Relaxed structures: HfZrTi2N2

In HfZrTi2N2, every Hf atom was replaced by V or W. Each began in the structure of HfZrTi2N2, and the atoms and the lattice relaxed within its symmetry.

HfZrTi2N2 (Amm2), relaxed in PBEsol:
{"group": "Amm2", "cell": {"a": 3.132, "b": 6.955, "c": 7.546}, "sites": [["Hf", "2b", 0.5, 0, 0.2075], ["N", "2a", 0, 0, 0.0031], ["N", "2b", 0.5, 0, 0.4979], ["Ti", "4d", 0, 0.1988, 0.4999], ["Zr", "2b", 0.5, 0, 0.7917]]}

VZrTi2N2 (Amm2), unstable to distortion according to a learned potential, relaxed in PBEsol:
{"group": "Amm2", "cell": {"a": 3.04, "b": 6.944, "c": 7.091}, "sites": [["N", "2a", 0, 0, 0.022], ["N", "2b", 0.5, 0, 0.4846], ["Ti", "4d", 0, 0.2027, 0.4976], ["V", "2b", 0.5, 0, 0.2044], ["Zr", "2b", 0.5, 0, 0.7938]]}

WZrTi2N2 (Amm2), held on the lattice of HfZrTi2N2, relaxed in r2SCAN:
{"group": "Amm2", "cell": {"a": 3.155, "b": 7.014, "c": 7.59}, "sites": [["N", "2a", 0, 0, 0.0117], ["N", "2b", 0.5, 0, 0.4905], ["Ti", "4d", 0, 0.2028, 0.4993], ["W", "2b", 0.5, 0, 0.2134], ["Zr", "2b", 0.5, 0, 0.7858]]}

WZrTi2N2 (Amm2), held on the lattice of HfZrTi2N2, relaxed in PBEsol:
{"group": "Amm2", "cell": {"a": 3.132, "b": 6.955, "c": 7.546}, "sites": [["N", "2a", 0, 0, 0.0121], ["N", "2b", 0.5, 0, 0.4907], ["Ti", "4d", 0, 0.2021, 0.4988], ["W", "2b", 0.5, 0, 0.212], ["Zr", "2b", 0.5, 0, 0.7876]]}
